Relaxed structures: V2CrFe

In V2CrFe, every Cr atom was replaced by Mn, Nb or Mo. Each began in the structure of V2CrFe, and the atoms and the lattice relaxed within its symmetry.

V2CrFe (Fm-3m), relaxed in LDA (GPAW):
{"group": "Fm-3m", "cell": {"a": 5.645}, "sites": [["Cr", "4a", 0, 0, 0], ["Fe", "4b", 0, 0, 0.5], ["V", "8c", 0.25, 0.25, 0.25]]}

V2CrFe (Fm-3m), relaxed in revTPSS (VASP):
{"group": "Fm-3m", "cell": {"a": 5.704}, "sites": [["Cr", "4a", 0, 0, 0], ["Fe", "4b", 0, 0, 0.5], ["V", "8c", 0.25, 0.25, 0.25]]}

V2CrFe (Fm-3m), relaxed in HISS (our DFT code):
{"group": "Fm-3m", "cell": {"a": 5.686}, "sites": [["Cr", "4a", 0, 0, 0], ["Fe", "4b", 0, 0, 0.5], ["V", "8c", 0.25, 0.25, 0.25]]}

V2CrFe (Fm-3m), relaxed in vdW-DF (SIESTA):
{"group": "Fm-3m", "cell": {"a": 5.823}, "sites": [["Cr", "4a", 0, 0, 0], ["Fe", "4b", 0, 0, 0.5], ["V", "8c", 0.25, 0.25, 0.25]]}

V2MnFe (Fm-3m), spin-polarized, relaxed in r2SCAN (our DFT code) (doubtful):
{"group": "Fm-3m", "cell": {"a": 5.96}, "sites": [["Fe", "4b", 0, 0, 0.5], ["Mn", "4a", 0, 0, 0], ["V", "8c", 0.25, 0.25, 0.25]]}

V2MnFe (Fm-3m), spin-polarized, relaxed in PBEsol (our DFT code):
{"group": "Fm-3m", "cell": {"a": 5.666}, "sites": [["Fe", "4b", 0, 0, 0.5], ["Mn", "4a", 0, 0, 0], ["V", "8c", 0.25, 0.25, 0.25]]}

V2MnFe (Fm-3m), spin-polarized, relaxed in revTPSS (VASP):
{"group": "Fm-3m", "cell": {"a": 5.67}, "sites": [["Fe", "4b", 0, 0, 0.5], ["Mn", "4a", 0, 0, 0], ["V", "8c", 0.25, 0.25, 0.25]]}

V2NbFe (Fm-3m), relaxed in PBEsol (our DFT code):
{"group": "Fm-3m", "cell": {"a": 5.937}, "sites": [["Fe", "4b", 0, 0, 0.5], ["Nb", "4a", 0, 0, 0], ["V", "8c", 0.25, 0.25, 0.25]]}

V2NbFe (Fm-3m), relaxed in revTPSS (VASP):
{"group": "Fm-3m", "cell": {"a": 5.949}, "sites": [["Fe", "4b", 0, 0, 0.5], ["Nb", "4a", 0, 0, 0], ["V", "8c", 0.25, 0.25, 0.25]]}

V2NbFe (Fm-3m), relaxed in HSE06 (our DFT code):
{"group": "Fm-3m", "cell": {"a": 5.948}, "sites": [["Fe", "4b", 0, 0, 0.5], ["Nb", "4a", 0, 0, 0], ["V", "8c", 0.25, 0.25, 0.25]]}

V2NbFe (Fm-3m), relaxed in HISS (our DFT code):
{"group": "Fm-3m", "cell": {"a": 5.939}, "sites": [["Fe", "4b", 0, 0, 0.5], ["Nb", "4a", 0, 0, 0], ["V", "8c", 0.25, 0.25, 0.25]]}

V2MoFe (Fm-3m), relaxed in revTPSS (VASP):
{"group": "Fm-3m", "cell": {"a": 5.881}, "sites": [["Fe", "4b", 0, 0, 0.5], ["Mo", "4a", 0, 0, 0], ["V", "8c", 0.25, 0.25, 0.25]]}

V2MoFe (Fm-3m), relaxed in HISS (our DFT code):
{"group": "Fm-3m", "cell": {"a": 5.872}, "sites": [["Fe", "4b", 0, 0, 0.5], ["Mo", "4a", 0, 0, 0], ["V", "8c", 0.25, 0.25, 0.25]]}

V2MoFe (Fm-3m), relaxed in vdW-DF (SIESTA):
{"group": "Fm-3m", "cell": {"a": 6.0}, "sites": [["Fe", "4b", 0, 0, 0.5], ["Mo", "4a", 0, 0, 0], ["V", "8c", 0.25, 0.25, 0.25]]}

V2MoFe (Fm-3m), held on the lattice of V2CrFe, spin-polarized, relaxed in r2SCAN (our DFT code):
{"group": "Fm-3m", "cell": {"a": 5.73}, "sites": [["Fe", "4b", 0, 0, 0.5], ["Mo", "4a", 0, 0, 0], ["V", "8c", 0.25, 0.25, 0.25]]}

V2MoFe (Fm-3m), held on the lattice of V2CrFe, spin-polarized, relaxed in PBEsol (our DFT code):
{"group": "Fm-3m", "cell": {"a": 5.696}, "sites": [["Fe", "4b", 0, 0, 0.5], ["Mo", "4a", 0, 0, 0], ["V", "8c", 0.25, 0.25, 0.25]]}

V2MoFe (Fm-3m), held on the lattice of V2CrFe, spin-polarized, relaxed in revTPSS (VASP):
{"group": "Fm-3m", "cell": {"a": 5.704}, "sites": [["Fe", "4b", 0, 0, 0.5], ["Mo", "4a", 0, 0, 0], ["V", "8c", 0.25, 0.25, 0.25]]}
